Relaxed structures: InAlN2

One point defect at a time was put into InAlN2: N vacancy (next to 3 Al and 1 In); In vacancy; N interstitial. The perfect cell has 36 atoms. Its lattice was held, and the atoms relaxed.

A neutral N vacancy (next to 3 Al and 1 In) in InAlN2 (P3m1), 36-atom cell, spin-polarized, relaxed in PBEsol (VASP):
{"group": "R3m", "cell": {"a": 9.922, "c": 16.346}, "sites": [["Al", "9b", 0.0832, 0.5416, 0.0004], ["Al", "9b", 0.1088, 0.2175, 0.0038], ["Al", "9b", 0.1108, 0.2216, 0.6675], ["In", "3a", 0, 0, 0.1883], ["In", "3a", 0, 0, 0.4988], ["In", "3a", 0, 0, 0.8357], ["In", "18c", 0.0001, 0.3325, 0.1668], ["N", "3a", 0, 0, 0.6327], ["N", "3a", 0, 0, 0.9682], ["N", "9b", 0.1071, 0.2142, 0.1181], ["N", "9b", 0.1104, 0.2209, 0.7814], ["N", "9b", 0.1108, 0.2216, 0.4451], ["N", "18c", 0.0051, 0.3347, 0.6342]]}

A neutral N interstitial in InAlN2 (P3m1), 36-atom cell, spin-polarized, relaxed in PBEsol (VASP):
37
Lattice="-4.9609 -5.4487 2.8642 -4.9609 5.4487 -2.8642 0 -5.4487 -5.7283" pbc="T T T"
N -4.942 -1.897 -6.728
Al -4.961 -0.038 -6.717
N -3.257 -4.942 -5.772
In -6.635 -2.577 -5.757
In -3.334 -2.794 -5.734
N -6.108 -4.809 -5.244
N -3.372 -7.33 -3.856
Al -3.35 -5.463 -3.854
N -6.645 -7.353 -3.806
N -6.645 -1.884 -3.803
N -3.332 -1.92 -3.83
Al -6.635 -0.016 -3.818
Al -3.324 -0.047 -3.829
Al -6.59 -5.509 -3.588
N -5.011 -10.401 -2.898
In -4.986 -8.238 -2.881
N -8.294 -4.952 -2.854
N -1.664 -4.971 -2.893
In -8.294 -2.788 -2.884
In -4.991 -2.764 -2.863
In -1.682 -2.796 -2.882
N -4.929 0.506 -2.937
In -4.997 2.655 -2.891
N -4.934 -4.933 -2.789
Al -8.482 -0.057 -1.141
N -4.992 -7.375 -0.97
Al -4.987 -5.497 -0.973
N -8.321 -1.901 -0.985
N -5.002 -1.856 -0.968
N -1.685 -1.92 -0.979
Al -4.932 0.015 -1.005
Al -1.682 -0.047 -0.987
N -6.812 0.657 -0.727
N -3.387 -4.933 -0.112
N -6.632 -4.93 -0.024
In -3.355 -2.763 -0.03
In -6.651 -2.725 -0.012
